Relaxed structures: In2AlGaSe4

In In2AlGaSe4, a fraction x of the Se atoms was replaced by Te. Every composition used one cell of 8 atoms with 4 of these sites, and the atoms and the lattice relaxed.

In2AlGaSe4 (Cm), relaxed in LDA (CP2K):
{"group": "Cm", "cell": {"a": 6.258, "b": 11.691, "c": 6.273, "beta": 119.74}, "sites": [["Al", "2a", 0.2818, 0, 0.6966], ["Ga", "2a", 0.235, 0.5, 0.4228], ["In", "4b", 0.4933, 0.2909, 0.0043], ["Se", "2a", 0.1955, 0.5, 0.7908], ["Se", "2a", 0.3199, 0, 0.1006], ["Se", "4b", 0.0135, 0.1575, 0.4876]]}

In2AlGaTeSe3 (Cm), relaxed in HSE06 (our DFT code):
{"group": "Cm", "cell": {"a": 6.459, "b": 12.627, "c": 6.598, "beta": 118.85}, "sites": [["Al", "2a", 0.2823, 0, 0.6782], ["Ga", "2a", 0.2533, 0.5, 0.4375], ["In", "4b", 0.4775, 0.3004, 0.0095], ["Se", "2a", 0.1877, 0.5, 0.7754], ["Se", "4b", 0.0207, 0.1461, 0.4918], ["Te", "2a", 0.326, 0, 0.1008]]}

In2AlGaTeSe3 (Cm), relaxed in PBEsol (our DFT code):
{"group": "Cm", "cell": {"a": 6.41, "b": 11.806, "c": 6.433, "beta": 118.77}, "sites": [["Al", "2a", 0.2847, 0, 0.6742], ["Ga", "2a", 0.2566, 0.5, 0.4401], ["In", "4b", 0.47, 0.2829, 0.0026], ["Se", "2a", 0.1979, 0.5, 0.7902], ["Se", "4b", 0.0221, 0.1583, 0.4891], ["Te", "2a", 0.3222, 0, 0.1067]]}

In2AlGaTeSe3 (Cm), relaxed in r2SCAN (our DFT code):
{"group": "Cm", "cell": {"a": 6.447, "b": 12.407, "c": 6.596, "beta": 118.73}, "sites": [["Al", "2a", 0.283, 0, 0.6774], ["Ga", "2a", 0.2542, 0.5, 0.436], ["In", "4b", 0.475, 0.2977, 0.0132], ["Se", "2a", 0.1886, 0.5, 0.7743], ["Se", "4b", 0.0215, 0.149, 0.4897], ["Te", "2a", 0.3269, 0, 0.1012]]}

In2AlGaTeSe3 (Cm), relaxed in LDA (CP2K):
{"group": "Cm", "cell": {"a": 6.365, "b": 11.649, "c": 6.392, "beta": 118.76}, "sites": [["Al", "2a", 0.2866, 0, 0.6731], ["Ga", "2a", 0.2581, 0.5, 0.4383], ["In", "4b", 0.4642, 0.2824, 0.0056], ["Se", "2a", 0.1996, 0.5, 0.7891], ["Se", "4b", 0.0249, 0.1598, 0.489], ["Te", "2a", 0.3234, 0, 0.1049]]}

In2AlGaTe2Se2 (P1), relaxed in PBEsol (our DFT code):
8
Lattice="1.599 5.9331 2.8235 1.5995 -5.926 2.8071 3.3795 -0.0066 -5.7047" pbc="T T T"
Se 2.965 0.034 -3.989
In 4.907 3.362 -2.692
Al 3.585 0.046 -1.69
Te 3.118 -2.043 -0.152
Se 3.17 1.863 -0.158
Ga 3.717 0.033 1.377
In 1.798 -3.339 2.932
Te 2.87 0.047 3.819

In2AlGaTe2Se2 (P1), relaxed in r2SCAN (our DFT code):
8
Lattice="1.5969 6.2627 2.8398 1.6444 -6.2657 2.8186 3.4853 -0.0225 -5.7672" pbc="T T T"
Se 2.986 0.029 -3.977
In 5.005 3.727 -2.794
Al 3.697 0.026 -1.712
Te 3.213 -2.049 -0.16
Se 3.258 1.821 -0.173
Ga 3.777 0.013 1.383
In 1.914 -3.735 2.933
Te 2.872 0.067 3.806

In2AlGaTe2Se2 (P1), relaxed in LDA (CP2K):
8
Lattice="1.5771 5.8698 2.8081 1.6011 -5.8687 2.7903 3.3581 -0.0138 -5.672" pbc="T T T"
Se 2.936 0.017 -3.974
In 4.883 3.325 -2.661
Al 3.553 0.036 -1.691
Te 3.085 -2.036 -0.163
Se 3.15 1.847 -0.174
Ga 3.676 0.026 1.363
In 1.841 -3.323 2.958
Te 2.84 0.057 3.792

In2AlGaTe3Se (Cm), relaxed in PBEsol (our DFT code):
{"group": "Cm", "cell": {"a": 6.575, "b": 11.904, "c": 6.679, "beta": 119.09}, "sites": [["Al", "2a", 0.2977, 0, 0.6977], ["Ga", "2a", 0.2405, 0.5, 0.4479], ["In", "4b", 0.4788, 0.2823, 0.9873], ["Se", "2a", 0.1977, 0.5, 0.7943], ["Te", "2a", 0.3183, 0, 0.1071], ["Te", "4b", 0.0171, 0.1703, 0.4865]]}

In2AlGaTe3Se (Cm), relaxed in r2SCAN (our DFT code):
{"group": "Cm", "cell": {"a": 6.62, "b": 12.625, "c": 6.821, "beta": 118.96}, "sites": [["Al", "2a", 0.2969, 0, 0.7007], ["Ga", "2a", 0.2396, 0.5, 0.4438], ["In", "4b", 0.4805, 0.2987, 0.992], ["Se", "2a", 0.1884, 0.5, 0.7797], ["Te", "2a", 0.3243, 0, 0.1045], ["Te", "4b", 0.0178, 0.1596, 0.491]]}

In2AlGaTe3Se (Cm), relaxed in LDA (CP2K):
{"group": "Cm", "cell": {"a": 6.534, "b": 11.823, "c": 6.642, "beta": 118.98}, "sites": [["Al", "2a", 0.3, 0, 0.698], ["Ga", "2a", 0.2416, 0.5, 0.4449], ["In", "4b", 0.4726, 0.2845, 0.9894], ["Se", "2a", 0.1991, 0.5, 0.7925], ["Te", "2a", 0.3193, 0, 0.1059], ["Te", "4b", 0.0203, 0.1703, 0.4873]]}

In2AlGaTe4 (Cm), relaxed in PBEsol (our DFT code):
{"group": "Cm", "cell": {"a": 6.825, "b": 11.862, "c": 6.703, "beta": 120.17}, "sites": [["Al", "2a", 0.2254, 0.5, 0.3076], ["Ga", "2a", 0.2593, 0, 0.5598], ["In", "4b", 0.0014, 0.2298, 0.0124], ["Te", "2a", 0.1835, 0.5, 0.8888], ["Te", "2a", 0.2977, 0, 0.1846], ["Te", "4b", 0.4927, 0.3268, 0.5199]]}

In2AlGaTe4 (Cm), relaxed in LDA (CP2K):
{"group": "Cm", "cell": {"a": 6.79, "b": 11.826, "c": 6.684, "beta": 120.06}, "sites": [["Al", "2a", 0.2233, 0.5, 0.3089], ["Ga", "2a", 0.2586, 0, 0.5646], ["In", "4b", 0.0066, 0.2258, 0.0055], ["Te", "2a", 0.1816, 0.5, 0.8922], ["Te", "2a", 0.298, 0, 0.1905], ["Te", "4b", 0.4898, 0.3274, 0.5191]]}
